Relaxed structures: In7P5As2

In In7P5As2, one In atom in 14 (site 2 of 4) was replaced by Mg, Ga or Ge. All runs used one cell of 28 atoms, in which the atoms and the lattice relaxed.

In7P5As2 (I-4m2), relaxed in r2SCAN0:
{"group": "I-4m2", "cell": {"a": 4.19, "c": 41.508}, "sites": [["As", "4f", 0, 0.5, 0.6775], ["In", "2b", 0, 0, 0.5], ["In", "4e", 0, 0, 0.07], ["In", "4e", 0, 0, 0.2149], ["In", "4e", 0, 0, 0.3598], ["P", "2c", 0, 0.5, 0.25], ["P", "4f", 0, 0.5, 0.1051], ["P", "4f", 0, 0.5, 0.535]]}

Mg substituting for In (site 2 of 4) in In7P5As2 (I-4m2), 1 in 14, relaxed in r2SCAN:
28
Lattice="-4.17 4.2138 0 -4.17 -4.2138 0 2.085 2.1069 21.0379" pbc="T T T"
In -2.085 -2.107 0.004
P -6.255 -0.004 1.468
P -2.085 0.004 1.468
In -4.17 0 2.941
In 0 0 2.94
P -4.169 -2.107 4.411
P -4.171 2.107 4.411
In -2.085 -2.107 5.892
In -2.085 2.107 5.89
As -6.252 0 7.455
As -2.088 0 7.455
In 0 0 9.04
In -4.17 0 9.051
P -4.17 2.112 10.502
P 0 2.102 10.502
In -2.085 -2.107 12.014
In -2.085 2.107 12.014
As -2.055 0 13.561
As -2.115 4.214 13.561
In -4.17 0 15.197
Mg 0 0 15.218
P -4.17 2.118 16.609
P 0 2.096 16.609
In -2.085 -2.107 18.082
In -2.085 2.107 18.082
P -2.076 0 19.565
P -2.094 4.214 19.565
In -4.17 0 21.023

Mg substituting for In (site 2 of 4) in In7P5As2 (I-4m2), 1 in 14, relaxed in PBEsol:
28
Lattice="-4.1494 4.197 0 -4.1494 -4.197 0 2.0747 2.0985 20.9455" pbc="T T T"
In -2.075 -2.098 0.007
P -6.224 -0.005 1.459
P -2.075 0.005 1.459
In -4.149 0 2.927
In 0 0 2.925
P -4.148 -2.099 4.387
P -4.15 2.099 4.387
In -2.075 -2.098 5.861
In -2.075 2.098 5.859
As -6.221 -0.001 7.419
As -2.078 0.001 7.419
In -4.149 0 9.014
In 0 0 9.001
P -4.149 2.104 10.455
P 0 2.093 10.455
In -2.075 -2.098 11.959
In -2.075 2.098 11.958
As -2.043 0 13.501
As -2.106 4.197 13.501
In -4.149 0 15.131
Mg 0 0 15.162
P -4.149 2.105 16.541
P 0 2.092 16.541
In -2.075 -2.098 18.009
In -2.075 2.098 18.009
P -2.065 0 19.48
P -2.085 4.197 19.48
In -4.149 0 20.931

Ga substituting for In (site 2 of 4) in In7P5As2 (I-4m2), 1 in 14, relaxed in r2SCAN:
28
Lattice="-4.1989 4.1947 0 -4.1989 -4.1947 0 2.0994 2.0974 20.7327" pbc="T T T"
P -6.299 0.009 1.418
P -2.099 -0.009 1.418
In -4.199 0 2.883
In 0 0 2.887
P -4.201 -2.095 4.356
P -4.197 2.095 4.356
In -2.099 -2.097 5.824
In -2.099 2.097 5.828
As -6.309 0.001 7.394
As -2.088 -0.001 7.394
In -4.199 0 8.939
In 0 0 8.982
P -4.199 -2.077 10.434
P -4.199 2.077 10.434
In -2.099 -2.097 11.906
In -2.099 2.097 11.906
As -1.995 0 13.477
As -2.204 4.195 13.477
In -4.199 0 14.91
Ga 0 0 14.934
P 0 1.997 16.274
P -4.199 2.198 16.274
In -2.099 -2.097 17.746
In -2.099 2.097 17.746
P -2.119 0 19.215
P -2.08 4.195 19.215
In -4.199 0 20.701
In 0 0 20.662

Ga substituting for In (site 2 of 4) in In7P5As2 (I-4m2), 1 in 14, relaxed in PBEsol:
28
Lattice="-4.1824 4.1781 0 -4.1824 -4.1782 0 2.0912 2.0891 20.628" pbc="T T T"
P -6.275 0.01 1.41
P -2.09 -0.01 1.41
In -4.182 0 2.866
In 0 0 2.87
P -4.185 -2.087 4.33
P -4.18 2.087 4.33
In -2.091 -2.089 5.789
In -2.091 2.089 5.794
As -6.286 0.001 7.355
As -2.079 -0.001 7.355
In -4.182 0 8.893
In 0 0 8.939
P -4.183 -2.068 10.381
P -4.182 2.068 10.381
In -2.091 -2.089 11.843
In -2.091 2.089 11.843
As -1.987 0 13.41
As -2.195 4.178 13.41
In -4.182 0 14.838
Ga 0 0 14.865
P 0 1.992 16.197
P -4.182 2.186 16.197
In -2.091 -2.089 17.66
In -2.091 2.089 17.66
P -2.111 0 19.12
P -2.072 4.178 19.12
In -4.182 0 20.598
In 0 0 20.558

Ga substituting for In (site 2 of 4) in In7P5As2 (I-4m2), 1 in 14, relaxed in r2SCAN0:
28
Lattice="-4.1695 4.1656 0 -4.1696 -4.1657 0 2.0848 2.0828 20.6455" pbc="T T T"
P -6.255 0.009 1.414
P -2.084 -0.009 1.414
In -4.17 0 2.873
In 0 0 2.877
P -4.172 -2.081 4.341
P -4.168 2.081 4.341
In -2.085 -2.083 5.802
In -2.085 2.083 5.806
As -6.265 0.001 7.364
As -2.074 -0.001 7.364
In -4.17 0 8.901
In 0 0 8.941
P -4.17 -2.064 10.388
P -4.169 2.064 10.388
In -2.085 -2.083 11.854
In -2.085 2.083 11.854
As -1.984 0 13.416
As -2.185 4.166 13.416
In -4.17 0 14.845
Ga 0 0 14.867
P 0 1.987 16.206
P -4.17 2.179 16.206
In -2.085 -2.083 17.672
In -2.085 2.083 17.672
P -2.103 0 19.135
P -2.066 4.165 19.135
In -4.17 0 20.614
In 0 0 20.578

Ge substituting for In (site 2 of 4) in In7P5As2 (I-4m2), 1 in 14, relaxed in r2SCAN:
28
Lattice="-4.2129 4.2254 0 -4.2129 -4.2254 0 2.1064 2.1127 20.734" pbc="T T T"
P -6.32 0.005 1.422
P -2.106 -0.005 1.422
In -4.213 0 2.89
In 0 0 2.892
P -4.214 -2.112 4.352
P -4.212 2.112 4.352
In -2.106 -2.113 5.818
In -2.106 2.113 5.82
As -6.327 0 7.382
As -2.099 0 7.382
In -4.213 0 8.929
In 0 0 8.957
P -4.213 -2.097 10.417
P -4.213 2.097 10.417
In -2.106 -2.113 11.88
In -2.106 2.113 11.881
As -2.029 0 13.466
As -2.184 4.225 13.466
In -4.213 0 14.943
Ge 0 0 14.941
P 0 2.034 16.286
P -4.213 2.191 16.286
In -2.106 -2.113 17.774
In -2.106 2.113 17.774
P -2.12 0 19.228
P -2.093 4.225 19.228
In -4.213 0 20.713
In 0 0 20.69

Ge substituting for In (site 2 of 4) in In7P5As2 (I-4m2), 1 in 14, relaxed in PBEsol:
28
Lattice="-4.1954 4.2064 0 -4.1954 -4.2065 0 2.0977 2.1032 20.637" pbc="T T T"
P -6.294 0.006 1.414
P -2.097 -0.006 1.414
In -4.195 0 2.873
In 0 0 2.876
P -4.197 -2.102 4.328
P -4.194 2.102 4.328
In -2.098 -2.103 5.786
In -2.098 2.103 5.789
As -6.303 0.001 7.347
As -2.088 -0.001 7.347
In -4.195 0 8.885
In 0 0 8.92
P -4.196 -2.086 10.369
P -4.195 2.086 10.369
In -2.098 -2.103 11.823
In -2.098 2.103 11.823
As -2.02 0 13.405
As -2.175 4.207 13.405
In -4.195 0 14.879
Ge 0 0 14.873
P 0 2.021 16.213
P -4.195 2.185 16.213
In -2.098 -2.103 17.694
In -2.098 2.103 17.694
P -2.113 0 19.139
P -2.082 4.206 19.139
In -4.195 0 20.618
In 0 0 20.591
